Relaxed structures: GaAlN2

A uniaxial stress strained GaAlN2 along [11-20]. Positive strain is tensile. Indices refer to the conventional cell of the ordered crystal (R3m). On the cubic axes of the simpler crystal in which Al and Ga aren't told apart, [11-20] is of the type <110>. The atoms and the rest of the lattice relaxed, so that the only stress is the imposed one.

GaAlN2 (R3m), relaxed in r2SCAN+D3(BJ) (GPAW):
{"group": "R3m", "cell": {"a": 3.145, "c": 15.414}, "sites": [["Al", "3a", 0, 0, 0.4997], ["Ga", "3a", 0, 0, 0.0004], ["N", "3a", 0, 0, 0.1284], ["N", "3a", 0, 0, 0.6215]]}

GaAlN2 (R3m), -1% uniaxial strain along [11-20], relaxed in r2SCAN (VASP):
{"group": "Cm", "cell": {"a": 5.453, "b": 3.106, "c": 5.453, "beta": 109.82}, "sites": [["Al", "2a", 0.4997, 0, 0.4994], ["Ga", "2a", 0.4996, 0.5, 0.0011], ["N", "2a", 0.1223, 0.5, 0.8662], ["N", "2a", 0.1284, 0, 0.3832]]}

GaAlN2 (R3m), -1% uniaxial strain along [11-20], relaxed in PBEsol (Quantum ESPRESSO):
{"group": "Cm", "cell": {"a": 5.455, "b": 3.107, "c": 5.455, "beta": 109.85}, "sites": [["Al", "2a", 0.0006, 0.5, 0.5007], ["Ga", "2a", 0.0002, 0, 0.999], ["N", "2a", 0.372, 0.5, 0.6176], ["N", "2a", 0.3772, 0, 0.1327]]}

GaAlN2 (R3m), -0.5% uniaxial strain along [11-20], relaxed in r2SCAN (VASP):
{"group": "Cm", "cell": {"a": 5.444, "b": 3.122, "c": 5.444, "beta": 109.65}, "sites": [["Al", "2a", 0.0003, 0.5, 0.5007], ["Ga", "2a", 0.0001, 0, 0.9991], ["N", "2a", 0.3719, 0.5, 0.6166], ["N", "2a", 0.3778, 0, 0.1336]]}

GaAlN2 (R3m), -0.5% uniaxial strain along [11-20], relaxed in PBEsol (Quantum ESPRESSO):
{"group": "Cm", "cell": {"a": 5.446, "b": 3.123, "c": 5.445, "beta": 109.66}, "sites": [["Al", "2a", 0.4995, 0, 0.4992], ["Ga", "2a", 0, 0, 0.0008], ["N", "2a", 0.1227, 0.5, 0.8674], ["N", "2a", 0.1278, 0, 0.3825]]}

GaAlN2 (R3m), +0.5% uniaxial strain along [11-20], relaxed in r2SCAN (VASP):
{"group": "Cm", "cell": {"a": 5.424, "b": 3.153, "c": 5.425, "beta": 109.27}, "sites": [["Al", "2a", 0.4999, 0, 0.499], ["Ga", "2a", 0.0003, 0, 0.0006], ["N", "2a", 0.122, 0.5, 0.8667], ["N", "2a", 0.1277, 0, 0.3836]]}

GaAlN2 (R3m), +0.5% uniaxial strain along [11-20], relaxed in PBEsol (Quantum ESPRESSO):
{"group": "Cm", "cell": {"a": 5.426, "b": 3.154, "c": 5.425, "beta": 109.28}, "sites": [["Al", "2a", 0.4998, 0, 0.4989], ["Ga", "2a", 0.0004, 0, 0.0004], ["N", "2a", 0.1224, 0.5, 0.8678], ["N", "2a", 0.1274, 0, 0.3828]]}

GaAlN2 (R3m), +1% uniaxial strain along [11-20], relaxed in r2SCAN (VASP):
{"group": "Cm", "cell": {"a": 5.414, "b": 3.169, "c": 5.415, "beta": 109.08}, "sites": [["Al", "2a", 0.0001, 0.5, 0.4989], ["Ga", "2a", 0.0005, 0, 0.0004], ["N", "2a", 0.1219, 0.5, 0.8669], ["N", "2a", 0.1275, 0, 0.3838]]}

GaAlN2 (R3m), +1% uniaxial strain along [11-20], relaxed in PBEsol (Quantum ESPRESSO):
{"group": "Cm", "cell": {"a": 5.416, "b": 3.17, "c": 5.415, "beta": 109.08}, "sites": [["Al", "2a", 0.5, 0, 0.4988], ["Ga", "2a", 0.0006, 0, 0.0002], ["N", "2a", 0.1223, 0.5, 0.868], ["N", "2a", 0.1272, 0, 0.383]]}

GaAlN2 (R3m), +1% uniaxial strain along [11-20], relaxed in r2SCAN+D3(BJ) (GPAW):
{"group": "Cm", "cell": {"a": 5.426, "b": 3.176, "c": 5.429, "beta": 109.06}, "sites": [["Al", "2a", 0.0001, 0.5, 0.5011], ["Ga", "2a", 0.4991, 0.5, 0.9992], ["N", "2a", 0.372, 0.5, 0.6147], ["N", "2a", 0.3787, 0, 0.135]]}

GaAlN2 (R3m), +1% uniaxial strain along [11-20], other dimensions held, relaxed in r2SCAN (VASP):
{"group": "Cm", "cell": {"a": 5.434, "b": 3.169, "c": 5.435, "beta": 109.47}, "sites": [["Al", "2a", 0.0001, 0.5, 0.4989], ["Ga", "2a", 0.0006, 0, 0.0003], ["N", "2a", 0.1218, 0.5, 0.867], ["N", "2a", 0.1275, 0, 0.3838]]}

GaAlN2 (R3m), +1% uniaxial strain along [11-20], other dimensions held, relaxed in PBEsol (Quantum ESPRESSO):
{"group": "Cm", "cell": {"a": 5.436, "b": 3.17, "c": 5.435, "beta": 109.47}, "sites": [["Al", "2a", 0.4999, 0, 0.4988], ["Ga", "2a", 0.0007, 0, 0.0002], ["N", "2a", 0.1223, 0.5, 0.868], ["N", "2a", 0.1271, 0, 0.383]]}
